Relaxed structures: CdGePAs

Shear strain was applied to CdGePAs between [11-20] and [0001]. The strain is the decrease of the right angle between them, in hundredths of a radian. Indices refer to the conventional cell of the ordered crystal (R3m). Only the atoms relaxed in the strained cells.

CdGePAs (R3m), +4.5% shear strain between [11-20] and [0001], relaxed in PBEsol (VASP):
4
Lattice="-2.0508 -0.0461 -3.5521 -2.0508 -0.0461 3.5521 2.2003 6.6902 1.184" pbc="T T T"
P -1.95 3.315 -1.184
Cd 0.111 2.668 0
As 2.147 6.664 1.184
Ge 0.103 5.624 2.368
